CaGa2O4 (P21/m)

This crystal was built from CaAl2O4 (P21/m) by replacing Al by Ga.

Method
Structure relaxed by r2SCAN in our DFT code. Also run on that structure: the hybrid HSE06 (VASP). Relaxed separately: PBEsol (our DFT code) and the machine-learned potential MACE-MPA-0.

Computing times, on virtual CPUs of a shared AMD EPYC server
Method | k-points | One run
r2SCAN (our DFT code) | 5×7×4 | 68 s on 1 CPU
PBEsol (our DFT code) | 5×7×4 | 43 s on 1 CPU
LMBJ (VASP) | 5×7×4 | not given
M05 (VASP) | 3×4×2 | not given
HSE06 (VASP) | 3×4×2 | not given
HSE06+BSE (VASP) | 4×6×3 | not given
MACE-MPA-0 | n/a | under 1 s on 1 CPU
One run is the wall time to compute the 14-atom cell from scratch, at fixed geometry with those k-points, plus any analysis of its bands, orbitals and charges, which differs between methods. The time of a method with +BSE in its name includes its semilocal bands and screening, but not the run whose gap it borrows.

Structure
Monoclinic, P21/m (No. 11), with a = 5.739 Å, b = 3.931 Å, c = 7.161 Å, β = 101.5°
O 2e (0.040, 3/4, 0.687), 2e (0.144, 3/4, 0.078), 2e (0.444, 1/4, 0.319), 2e (0.641, 3/4, 0.073)
Ga 2e (0.654, 1/4, 0.135), 2e (0.156, 1/4, 0.116)
Ca 2e (0.231, 3/4, 0.426)

Properties
Band gap (eV): r2SCAN gives 4.18, HSE06 gives 5.24, PBEsol gives 3.41
Formation energy (eV/atom): r2SCAN gives −2.434, PBEsol gives −2.279, MACE-MPA-0 gives −2.337
Volume per atom (Å³): r2SCAN gives 11.31, PBEsol gives 11.31, MACE-MPA-0 gives 11.76
Mean static permittivity: r2SCAN gives 12.6, PBEsol gives 13.7
Bulk modulus (GPa): PBEsol gives 143, MACE-MPA-0 gives 132
Harmonic-mean electron mass (m_e): r2SCAN gives 0.346, PBEsol gives 0.333
Long-wavelength refractive index: r2SCAN gives 1.90, PBEsol gives 1.98
Shear modulus (GPa): PBEsol gives 68, MACE-MPA-0 gives 60

In r2SCAN the gap is direct; the valence edge is mainly O p. LMBJ in the program VASP disagrees on the harmonic-mean electron mass, giving 0.469 m_e. Excitons were added by the Bethe-Salpeter equation (HSE06+BSE, in VASP), on r2SCAN bands moved rigidly to the gap of HSE06. The equation's k-mesh and limited bands can put its refractive index 5% off, or 10% near the absorption edge. HSE06's gap is often 1 to 3 eV too narrow in a wide-gap crystal, and about 1 eV in a thin film, which puts the excitons too low by as much, and an index up to 15% too high. In HSE06+BSE, the mean refractive index at 589 nm is 1.95.

Experiment
A sample of this composition has been made, with a cell that fits Pnma (Lazić et al., 2005).

Stability
At 0 K, r2SCAN finds no imaginary vibration at the zone centre.